Relaxed structures: BiSb3SeTe5

Films of BiSb3SeTe5 with (010) faces were cut to different thicknesses. Each has the bulk's composition, and bare surfaces. Indices refer to the conventional cell of the ordered crystal (Cm). The in-plane lattice was held at the bulk's, and all atoms relaxed.

BiSb3SeTe5 (Cm), relaxed in PBEsol:
{"group": "Cm", "cell": {"a": 19.963, "b": 4.253, "c": 7.378, "beta": 97.07}, "sites": [["Bi", "2a", 0.3999, 0.5, 0.2996], ["Sb", "2a", 0.1013, 0.5, 0.1935], ["Sb", "2a", 0.1026, 0, 0.7075], ["Sb", "2a", 0.4013, 0, 0.8012], ["Se", "2a", 0.1754, 0.5, 0.8942], ["Te", "2a", 0.0019, 0, 0.9983], ["Te", "2a", 0.0057, 0.5, 0.5042], ["Te", "2a", 0.1873, 0, 0.3939], ["Te", "2a", 0.3115, 0, 0.0924], ["Te", "2a", 0.3132, 0.5, 0.6151]]}

The (010) surface of BiSb3SeTe5 (Cm), 4.3 Å film, relaxed in PBEsol:
20
Lattice="7.3748 -0.001 0 -2.4571 19.8188 0 0 0 15.1288" pbc="T T F"
Te 3.954 6.417 5.486
Sb 1.676 8.144 5.617
Te -1.198 10.014 5.736
Bi 3.25 11.848 5.976
Te 0.834 13.524 6.153
Se 0.299 6.399 6.915
Te 5.821 3.538 7.223
Sb 0.779 1.867 7.314
Sb 5.456 7.791 7.342
Te 1.258 19.638 7.341
Te 2.486 9.728 7.788
Sb -0.449 11.776 7.815
Sb 4.227 17.701 7.787
Te 4.592 13.447 7.906
Se -0.93 16.309 8.214
Te 2.063 3.615 8.976
Bi 4.479 1.939 9.153
Te 0.031 0.104 9.392
Sb 0.448 18.054 9.512
Te 2.726 16.326 9.643

The (010) surface of BiSb3SeTe5 (Cm), 6.4 Å film, relaxed in PBEsol:
30
Lattice="7.3748 -0.001 0 -2.4571 19.8188 0 0 0 17.2577" pbc="T T F"
Te 0.336 3.707 5.77
Sb 0.793 6.437 6.187
Te 3.546 6.445 6.309
Te 5.704 0.749 6.515
Sb 3.083 2.352 6.465
Te 6.098 9.741 6.495
Te 1.013 13.33 6.527
Bi 3.387 11.533 6.627
Se 3.852 16.501 6.728
Sb 1.904 18.128 7.19
Te 1.898 0.899 8.629
Bi 6.663 2.783 8.629
Te 3.709 4.213 8.629
Se -0.292 6.154 8.629
Sb 4.948 8.138 8.629
Te 2.248 9.639 8.629
Sb -0.24 11.563 8.629
Te 4.689 13.278 8.629
Te 0.155 15.557 8.629
Sb -2.073 17.468 8.629
Sb 1.904 18.128 10.067
Se 3.852 16.501 10.53
Bi 3.387 11.533 10.631
Te 5.704 0.749 10.743
Te 1.013 13.33 10.731
Sb 3.083 2.352 10.792
Te 6.098 9.741 10.762
Te 3.546 6.445 10.949
Sb 0.793 6.437 11.071
Te 0.336 3.707 11.488

The (010) surface of BiSb3SeTe5 (Cm), 8.5 Å film, relaxed in PBEsol:
40
Lattice="7.3748 -0.001 0 -2.4571 19.8188 0 0 0 19.3865" pbc="T T F"
Te 1.026 13.37 5.263
Te 6.143 9.682 5.409
Bi 3.46 11.67 5.414
Sb 1.542 7.888 5.61
Te 3.683 5.977 5.957
Se 0.187 6.397 7.188
Sb -0.206 11.835 7.197
Te 4.785 13.518 7.181
Sb 5.263 7.791 7.383
Te 5.845 3.612 7.463
Te 2.498 9.831 7.483
Sb 4.156 18.145 7.504
Te 3.682 0.047 7.623
Se -1.078 16.537 7.573
Sb 0.879 2.069 7.738
Te 2.748 16.311 9.047
Sb 0.294 17.832 9.348
Te 0.031 0.082 9.614
Bi 4.631 2.085 9.589
Te 2.064 3.68 9.703
Te 0.835 13.59 9.684
Te -1.198 9.992 9.772
Bi 3.402 11.994 9.798
Sb 1.523 7.923 10.038
Te 3.977 6.402 10.339
Sb -0.35 11.979 11.648
Se 0.151 6.628 11.813
Te 2.454 9.956 11.763
Sb 5.385 8.236 11.883
Te 4.617 13.521 11.924
Te 1.269 19.74 11.904
Sb 4.035 17.701 12.003
Sb 1.023 1.925 12.19
Te 6.014 3.609 12.205
Se -1.041 16.306 12.198
Te 2.454 15.886 13.429
Sb 0.313 17.797 13.777
Bi 4.688 1.76 13.973
Te 4.915 19.591 13.978
Te 2.255 3.461 14.123
